Relaxed structures: RuAgF6

The amount of O in RuAgF6 was varied, by putting it in place of one F atom in cells of 48 and 16 atoms. In each cell the atoms and the lattice relaxed.

O substituting for F in RuAgF6 (P-31c), 2.78% O, spin-polarized, relaxed in PBEsol:
48
Lattice="-7.8936 -4.5167 -0.0827 7.8925 -4.5154 0.0952 2.7447 4.5023 9.9739" pbc="T T T"
Ru -2.653 -4.524 0.042
F -0.685 -7.663 0.978
F -6.308 -4.503 0.96
F -0.717 -1.28 1.006
F 1.906 -5.88 1.114
F -3.426 -5.84 1.138
F 4.202 -4.55 1.076
F -1.129 -4.505 1.138
F -3.424 -3.193 1.12
F 1.896 -3.236 1.15
Ag 0.033 -6.035 2.512
Ag -2.54 -1.473 2.482
Ag 2.548 -1.457 2.607
F 3.393 -5.878 3.882
F 1.135 -4.486 3.9
F -1.801 -3.236 3.865
F 3.463 -3.231 3.891
F 0.713 -1.258 3.931
F -1.55 0.102 3.888
F 0.812 1.325 3.928
F 6.053 -1.367 3.985
F 3.775 0.002 4.005
Ru 2.67 -4.539 4.981
Ru 5.321 -0.014 5.067
Ru -0.064 0.104 5.071
F -0.825 -1.323 6.037
F 1.875 -5.846 6.072
F 4.207 -4.598 6.073
F -1.026 -4.542 6.053
F -3.301 -3.182 6.071
F 1.963 -3.189 6.079
F 1.499 -0.026 6.15
O -0.727 1.35 6.088
F 4.559 -1.321 6.186
Ag 5.48 -3.176 7.398
Ag 0.087 -2.979 7.437
Ag 2.682 1.456 7.483
F 3.665 -3.223 8.79
F 3.588 3.165 8.828
F 0.872 -1.341 8.928
F 6.131 -1.344 8.871
F -1.43 -0.048 8.899
F 3.835 -0.022 8.947
F 9.217 0.014 8.86
F 0.843 1.309 8.921
F 6.127 1.312 8.916
Ru -5.064 0.002 9.805
Ru 5.391 -0.037 9.999

O substituting for F in RuAgF6 (P-31c), 2.78% O, spin-polarized, relaxed in r2SCAN:
48
Lattice="-7.8172 -4.4312 -0.1047 7.8266 -4.4482 0.1113 2.7378 4.4296 10.0656" pbc="T T T"
Ru -2.636 -4.437 0.053
F -6.227 -4.362 0.921
F -0.714 -7.55 0.952
F -0.651 -1.307 0.975
F -3.387 -5.773 1.133
F 1.945 -5.83 1.109
F 4.198 -4.434 1.054
F -3.45 -3.135 1.129
F -1.128 -4.38 1.163
F 1.853 -3.196 1.155
Ag 0.058 -5.948 2.527
Ag -2.481 -1.411 2.484
Ag 2.484 -1.414 2.654
F 3.363 -5.821 3.927
F 1.149 -4.369 3.934
F -1.742 -3.179 3.897
F 3.502 -3.185 3.921
F -1.554 0.171 3.947
F 5.974 -1.379 4.025
F 0.628 -1.307 3.987
F 0.869 1.272 3.982
F 3.733 0.032 4.078
Ru 2.674 -4.461 5.017
Ru 5.287 -0.023 5.123
Ru -0.071 0.101 5.131
F 1.843 -5.736 6.115
F 4.201 -4.556 6.119
F -0.98 -4.499 6.074
F -3.22 -3.099 6.118
F 2.008 -3.091 6.11
F -0.91 -1.268 6.123
F 4.504 -1.315 6.25
F 1.478 -0.11 6.214
O 7.154 -3.059 6.257
Ag 5.463 -3.132 7.476
Ag 0.12 -2.912 7.486
Ag 2.662 1.411 7.555
F 3.636 -3.108 8.854
F 6.147 -1.315 8.943
F 9.17 -0.043 8.934
F 3.652 3.133 8.891
F 0.929 -1.296 9.032
F -1.403 -0.068 8.98
F 3.811 -0.068 9.046
F 0.823 1.342 9.032
F 6.058 1.33 8.998
Ru -4.979 0.016 9.85
Ru 5.372 -0.037 10.084

O substituting for F in RuAgF6 (P-31c), 2.78% O, spin-polarized, relaxed in HSE06:
48
Lattice="-8.3501 -4.7598 -0.088 8.3377 -4.7392 0.1216 2.9234 4.7155 10.2907" pbc="T T T"
Ru -2.854 -4.745 0.057
F -0.525 -8.038 0.899
F -6.746 -4.835 0.896
F -0.777 -1.144 0.937
F 4.363 -4.941 1.032
F 1.995 -6.071 1.113
F -3.746 -5.981 1.109
F 2.197 -3.463 1.144
F -3.512 -3.372 1.116
F -1.366 -4.866 1.152
Ag 0.06 -6.339 2.595
Ag -2.634 -1.535 2.557
Ag 2.599 -1.548 2.746
F -2.091 -3.481 4.046
F 3.683 -6.06 4.113
F 1.358 -4.844 4.108
F 3.566 -3.443 4.091
F 6.443 -1.335 4.138
F -1.616 0.011 4.143
F 0.651 1.384 4.131
F 0.721 -1.186 4.16
F 4.084 -0.184 4.226
Ru 2.871 -4.776 5.175
Ru 5.634 -0.076 5.235
Ru -0.127 0.125 5.276
F -1.166 -4.723 6.165
F -3.522 -3.576 6.249
F 2.068 -3.483 6.237
F 2.179 -6.108 6.265
F 4.395 -4.708 6.258
F 5.011 -1.441 6.344
F -0.819 -1.279 6.299
F 1.432 0.103 6.324
O -0.827 1.378 6.272
Ag 5.834 -3.398 7.629
Ag 0.089 -3.149 7.639
Ag 2.845 1.473 7.741
F 1.58 -4.606 9.059
F 3.991 -3.534 9.084
F 3.711 3.355 9.129
F 6.342 -1.445 9.189
F -1.423 0.093 9.225
F 6.549 1.174 9.227
F 0.733 -1.391 9.277
F 4.181 0.043 9.307
F 0.945 1.221 9.289
Ru 3.05 -4.735 10.181
Ru 5.735 -0.093 10.314

O substituting for F in RuAgF6 (P-31c), 8.33% O, spin-polarized, relaxed in PBEsol:
16
Lattice="2.6322 4.4136 0.0705 -5.2576 -0.0032 -0.131 0.2509 0.0098 9.8818" pbc="T T T"
F -0.709 1.336 1.02
F -3.357 3.107 1.018
F -1.049 4.408 0.997
Ag -0.002 3.014 2.558
F -4.363 1.302 3.718
F -1.43 0.112 3.814
F -1.824 3.137 3.954
Ru 0.008 0.123 5.047
F -1.014 4.315 6.047
O -0.571 1.302 6.108
F 1.842 3.084 6.087
Ag -2.374 1.372 7.165
F -4.158 1.294 8.598
F -1.579 3.057 8.716
F 1.408 4.407 8.817
Ru -2.326 4.406 9.788

O substituting for F in RuAgF6 (P-31c), 8.33% O, spin-polarized, relaxed in r2SCAN (doubtful):
16
Lattice="2.6035 4.3848 0.077 -5.1962 -0.005 -0.1772 0.333 -0.0274 9.9591" pbc="T T T"
F -3.611 0.003 0.87
F -3.288 3.041 0.946
F -0.719 1.298 1.038
Ag 0.043 2.995 2.585
F -4.247 1.241 3.726
F -1.448 0.103 3.94
F -1.839 3.036 3.856
Ru 0.055 0.076 5.08
F -0.946 4.284 6.026
O -0.543 1.371 6.087
F 1.87 3.094 6.208
Ag -2.262 1.289 7.23
F -4.03 1.287 8.641
F -1.422 3.021 8.722
F 1.476 4.326 8.896
Ru -2.197 4.334 9.822

O substituting for F in RuAgF6 (P-31c), 8.33% O, spin-polarized, relaxed in HSE06:
16
Lattice="2.8096 4.6845 0.0273 -5.5445 -0.0432 -0.072 0.1438 -0.0188 10.282" pbc="T T T"
F -0.675 1.363 1.014
F -1.246 4.532 1.008
F 1.933 3.438 1.061
Ag 0.015 3.143 2.654
F 0.82 1.299 4.047
F 1.414 4.603 4.05
F -1.841 3.417 4.209
Ru 0.004 0.107 5.253
F -3.941 0.002 6.221
O -0.672 1.239 6.215
F -3.416 3.272 6.181
Ag -2.623 1.455 7.562
F -1.357 0.073 9.137
F -4.544 1.171 9.088
F -1.93 3.243 9.138
Ru 2.947 4.657 10.274
